Relaxed structures: Ti3Pt3Ge2C

In Ti3Pt3Ge2C, every Ti atom was replaced by Zr or Hf. Each began in the structure of Ti3Pt3Ge2C, and the atoms and the lattice relaxed within its symmetry.

Ti3Pt3Ge2C (I-4m2), relaxed in LDA (VASP):
{"group": "I-4m2", "cell": {"a": 4.146, "c": 16.689}, "sites": [["C", "2a", 0, 0, 0], ["Ge", "4e", 0, 0, 0.3333], ["Pt", "2d", 0, 0.5, 0.75], ["Pt", "4f", 0, 0.5, 0.0757], ["Ti", "2b", 0, 0, 0.5], ["Ti", "4e", 0, 0, 0.1559]]}

Ti3Pt3Ge2C (I-4m2), relaxed in r2SCAN+rVV10 (VASP):
{"group": "I-4m2", "cell": {"a": 4.181, "c": 16.872}, "sites": [["C", "2a", 0, 0, 0], ["Ge", "4e", 0, 0, 0.333], ["Pt", "2d", 0, 0.5, 0.75], ["Pt", "4f", 0, 0.5, 0.0768], ["Ti", "2b", 0, 0, 0.5], ["Ti", "4e", 0, 0, 0.1563]]}

Ti3Pt3Ge2C (I-4m2), relaxed in mBEEF (VASP):
{"group": "I-4m2", "cell": {"a": 4.165, "c": 16.764}, "sites": [["C", "2a", 0, 0, 0], ["Ge", "4e", 0, 0, 0.3327], ["Pt", "2d", 0, 0.5, 0.75], ["Pt", "4f", 0, 0.5, 0.0773], ["Ti", "2b", 0, 0, 0.5], ["Ti", "4e", 0, 0, 0.1568]]}

Ti3Pt3Ge2C (I-4m2), relaxed in PBEsol0 (our DFT code):
{"group": "I-4m2", "cell": {"a": 4.139, "c": 16.708}, "sites": [["C", "2a", 0, 0, 0], ["Ge", "4e", 0, 0, 0.3331], ["Pt", "2d", 0, 0.5, 0.75], ["Pt", "4f", 0, 0.5, 0.0764], ["Ti", "2b", 0, 0, 0.5], ["Ti", "4e", 0, 0, 0.1559]]}

Ti3Pt3Ge2C (I-4m2), relaxed in HSE06 (our DFT code):
{"group": "I-4m2", "cell": {"a": 4.182, "c": 16.76}, "sites": [["C", "2a", 0, 0, 0], ["Ge", "4e", 0, 0, 0.3328], ["Pt", "2d", 0, 0.5, 0.75], ["Pt", "4f", 0, 0.5, 0.0764], ["Ti", "2b", 0, 0, 0.5], ["Ti", "4e", 0, 0, 0.1553]]}

Ti3Pt3Ge2C (I-4m2), relaxed in rev-vdW-DF2 (CP2K):
{"group": "I-4m2", "cell": {"a": 4.228, "c": 16.819}, "sites": [["C", "2a", 0, 0, 0], ["Ge", "4e", 0, 0, 0.3325], ["Pt", "2d", 0, 0.5, 0.75], ["Pt", "4f", 0, 0.5, 0.0756], ["Ti", "2b", 0, 0, 0.5], ["Ti", "4e", 0, 0, 0.1546]]}

Zr3Pt3Ge2C (I-4m2), relaxed in PBEsol (our DFT code):
{"group": "I-4m2", "cell": {"a": 4.317, "c": 17.618}, "sites": [["C", "2a", 0, 0, 0], ["Ge", "4e", 0, 0, 0.3324], ["Pt", "2d", 0, 0.5, 0.75], ["Pt", "4f", 0, 0.5, 0.0787], ["Zr", "2b", 0, 0, 0.5], ["Zr", "4e", 0, 0, 0.1583]]}

Zr3Pt3Ge2C (I-4m2), relaxed in LDA (VASP):
{"group": "I-4m2", "cell": {"a": 4.297, "c": 17.544}, "sites": [["C", "2a", 0, 0, 0], ["Ge", "4e", 0, 0, 0.3324], ["Pt", "2d", 0, 0.5, 0.75], ["Pt", "4f", 0, 0.5, 0.0785], ["Zr", "2b", 0, 0, 0.5], ["Zr", "4e", 0, 0, 0.1584]]}

Zr3Pt3Ge2C (I-4m2), relaxed in r2SCAN+rVV10 (VASP):
{"group": "I-4m2", "cell": {"a": 4.335, "c": 17.714}, "sites": [["C", "2a", 0, 0, 0], ["Ge", "4e", 0, 0, 0.3323], ["Pt", "2d", 0, 0.5, 0.75], ["Pt", "4f", 0, 0.5, 0.0793], ["Zr", "2b", 0, 0, 0.5], ["Zr", "4e", 0, 0, 0.1585]]}

Zr3Pt3Ge2C (I-4m2), relaxed in mBEEF (VASP):
{"group": "I-4m2", "cell": {"a": 4.297, "c": 17.744}, "sites": [["C", "2a", 0, 0, 0], ["Ge", "4e", 0, 0, 0.3316], ["Pt", "2d", 0, 0.5, 0.75], ["Pt", "4f", 0, 0.5, 0.0799], ["Zr", "2b", 0, 0, 0.5], ["Zr", "4e", 0, 0, 0.1589]]}

Zr3Pt3Ge2C (I-4m2), relaxed in PBEsol0 (our DFT code):
{"group": "I-4m2", "cell": {"a": 4.292, "c": 17.564}, "sites": [["C", "2a", 0, 0, 0], ["Ge", "4e", 0, 0, 0.3324], ["Pt", "2d", 0, 0.5, 0.75], ["Pt", "4f", 0, 0.5, 0.0789], ["Zr", "2b", 0, 0, 0.5], ["Zr", "4e", 0, 0, 0.1584]]}

Zr3Pt3Ge2C (I-4m2), relaxed in HSE06 (our DFT code):
{"group": "I-4m2", "cell": {"a": 4.331, "c": 17.649}, "sites": [["C", "2a", 0, 0, 0], ["Ge", "4e", 0, 0, 0.3323], ["Pt", "2d", 0, 0.5, 0.75], ["Pt", "4f", 0, 0.5, 0.079], ["Zr", "2b", 0, 0, 0.5], ["Zr", "4e", 0, 0, 0.158]]}

Zr3Pt3Ge2C (I-4m2), relaxed in rev-vdW-DF2 (CP2K):
{"group": "I-4m2", "cell": {"a": 4.373, "c": 17.689}, "sites": [["C", "2a", 0, 0, 0], ["Ge", "4e", 0, 0, 0.3319], ["Pt", "2d", 0, 0.5, 0.75], ["Pt", "4f", 0, 0.5, 0.0783], ["Zr", "2b", 0, 0, 0.5], ["Zr", "4e", 0, 0, 0.1573]]}

Hf3Pt3Ge2C (I-4m2), relaxed in PBEsol (our DFT code):
{"group": "I-4m2", "cell": {"a": 4.323, "c": 17.396}, "sites": [["C", "2a", 0, 0, 0], ["Ge", "4e", 0, 0, 0.3326], ["Hf", "2b", 0, 0, 0.5], ["Hf", "4e", 0, 0, 0.158], ["Pt", "2d", 0, 0.5, 0.75], ["Pt", "4f", 0, 0.5, 0.0787]]}

Hf3Pt3Ge2C (I-4m2), relaxed in LDA (VASP):
{"group": "I-4m2", "cell": {"a": 4.29, "c": 17.308}, "sites": [["C", "2a", 0, 0, 0], ["Ge", "4e", 0, 0, 0.3326], ["Hf", "2b", 0, 0, 0.5], ["Hf", "4e", 0, 0, 0.158], ["Pt", "2d", 0, 0.5, 0.75], ["Pt", "4f", 0, 0.5, 0.0784]]}

Hf3Pt3Ge2C (I-4m2), relaxed in r2SCAN+rVV10 (VASP):
{"group": "I-4m2", "cell": {"a": 4.326, "c": 17.453}, "sites": [["C", "2a", 0, 0, 0], ["Ge", "4e", 0, 0, 0.3325], ["Hf", "2b", 0, 0, 0.5], ["Hf", "4e", 0, 0, 0.1581], ["Pt", "2d", 0, 0.5, 0.75], ["Pt", "4f", 0, 0.5, 0.0792]]}

Hf3Pt3Ge2C (I-4m2), relaxed in mBEEF (VASP):
{"group": "I-4m2", "cell": {"a": 4.284, "c": 17.411}, "sites": [["C", "2a", 0, 0, 0], ["Ge", "4e", 0, 0, 0.3327], ["Hf", "2b", 0, 0, 0.5], ["Hf", "4e", 0, 0, 0.1586], ["Pt", "2d", 0, 0.5, 0.75], ["Pt", "4f", 0, 0.5, 0.0795]]}

Hf3Pt3Ge2C (I-4m2), relaxed in PBEsol0 (our DFT code):
{"group": "I-4m2", "cell": {"a": 4.292, "c": 17.42}, "sites": [["C", "2a", 0, 0, 0], ["Ge", "4e", 0, 0, 0.3327], ["Hf", "2b", 0, 0, 0.5], ["Hf", "4e", 0, 0, 0.1583], ["Pt", "2d", 0, 0.5, 0.75], ["Pt", "4f", 0, 0.5, 0.0789]]}

Hf3Pt3Ge2C (I-4m2), relaxed in HSE06 (our DFT code):
{"group": "I-4m2", "cell": {"a": 4.33, "c": 17.518}, "sites": [["C", "2a", 0, 0, 0], ["Ge", "4e", 0, 0, 0.3326], ["Hf", "2b", 0, 0, 0.5], ["Hf", "4e", 0, 0, 0.158], ["Pt", "2d", 0, 0.5, 0.75], ["Pt", "4f", 0, 0.5, 0.0791]]}

Hf3Pt3Ge2C (I-4m2), relaxed in rev-vdW-DF2 (CP2K):
{"group": "I-4m2", "cell": {"a": 4.36, "c": 17.47}, "sites": [["C", "2a", 0, 0, 0], ["Ge", "4e", 0, 0, 0.332], ["Hf", "2b", 0, 0, 0.5], ["Hf", "4e", 0, 0, 0.1569], ["Pt", "2d", 0, 0.5, 0.75], ["Pt", "4f", 0, 0.5, 0.078]]}

Hf3Pt3Ge2C (I-4m2), held on the lattice of Ti3Pt3Ge2C, relaxed in r2SCAN (our DFT code):
{"group": "I-4m2", "cell": {"a": 4.188, "c": 16.884}, "sites": [["C", "2a", 0, 0, 0], ["Ge", "4e", 0, 0, 0.3328], ["Hf", "2b", 0, 0, 0.5], ["Hf", "4e", 0, 0, 0.1585], ["Pt", "2d", 0, 0.5, 0.75], ["Pt", "4f", 0, 0.5, 0.0783]]}

Hf3Pt3Ge2C (I-4m2), held on the lattice of Ti3Pt3Ge2C, relaxed in PBEsol (our DFT code):
{"group": "I-4m2", "cell": {"a": 4.171, "c": 16.764}, "sites": [["C", "2a", 0, 0, 0], ["Ge", "4e", 0, 0, 0.3328], ["Hf", "2b", 0, 0, 0.5], ["Hf", "4e", 0, 0, 0.1584], ["Pt", "2d", 0, 0.5, 0.75], ["Pt", "4f", 0, 0.5, 0.0778]]}

Hf3Pt3Ge2C (I-4m2), held on the lattice of Ti3Pt3Ge2C, relaxed in LDA (VASP):
{"group": "I-4m2", "cell": {"a": 4.146, "c": 16.688}, "sites": [["C", "2a", 0, 0, 0], ["Ge", "4e", 0, 0, 0.3329], ["Hf", "2b", 0, 0, 0.5], ["Hf", "4e", 0, 0, 0.1583], ["Pt", "2d", 0, 0.5, 0.75], ["Pt", "4f", 0, 0.5, 0.0775]]}

Hf3Pt3Ge2C (I-4m2), held on the lattice of Ti3Pt3Ge2C, relaxed in r2SCAN+rVV10 (VASP):
{"group": "I-4m2", "cell": {"a": 4.181, "c": 16.872}, "sites": [["C", "2a", 0, 0, 0], ["Ge", "4e", 0, 0, 0.3328], ["Hf", "2b", 0, 0, 0.5], ["Hf", "4e", 0, 0, 0.1585], ["Pt", "2d", 0, 0.5, 0.75], ["Pt", "4f", 0, 0.5, 0.0783]]}

Hf3Pt3Ge2C (I-4m2), held on the lattice of Ti3Pt3Ge2C, relaxed in mBEEF (VASP):
{"group": "I-4m2", "cell": {"a": 4.165, "c": 16.766}, "sites": [["C", "2a", 0, 0, 0], ["Ge", "4e", 0, 0, 0.3326], ["Hf", "2b", 0, 0, 0.5], ["Hf", "4e", 0, 0, 0.1585], ["Pt", "2d", 0, 0.5, 0.75], ["Pt", "4f", 0, 0.5, 0.0786]]}

Hf3Pt3Ge2C (I-4m2), held on the lattice of Ti3Pt3Ge2C, relaxed in PBEsol0 (our DFT code):
{"group": "I-4m2", "cell": {"a": 4.139, "c": 16.711}, "sites": [["C", "2a", 0, 0, 0], ["Ge", "4e", 0, 0, 0.3328], ["Hf", "2b", 0, 0, 0.5], ["Hf", "4e", 0, 0, 0.1585], ["Pt", "2d", 0, 0.5, 0.75], ["Pt", "4f", 0, 0.5, 0.0779]]}

Hf3Pt3Ge2C (I-4m2), held on the lattice of Ti3Pt3Ge2C, relaxed in HSE06 (our DFT code):
{"group": "I-4m2", "cell": {"a": 4.181, "c": 16.762}, "sites": [["C", "2a", 0, 0, 0], ["Ge", "4e", 0, 0, 0.3327], ["Hf", "2b", 0, 0, 0.5], ["Hf", "4e", 0, 0, 0.1581], ["Pt", "2d", 0, 0.5, 0.75], ["Pt", "4f", 0, 0.5, 0.078]]}

Hf3Pt3Ge2C (I-4m2), held on the lattice of Ti3Pt3Ge2C, relaxed in rev-vdW-DF2 (CP2K):
{"group": "I-4m2", "cell": {"a": 4.228, "c": 16.817}, "sites": [["C", "2a", 0, 0, 0], ["Ge", "4e", 0, 0, 0.3323], ["Hf", "2b", 0, 0, 0.5], ["Hf", "4e", 0, 0, 0.1574], ["Pt", "2d", 0, 0.5, 0.75], ["Pt", "4f", 0, 0.5, 0.0774]]}
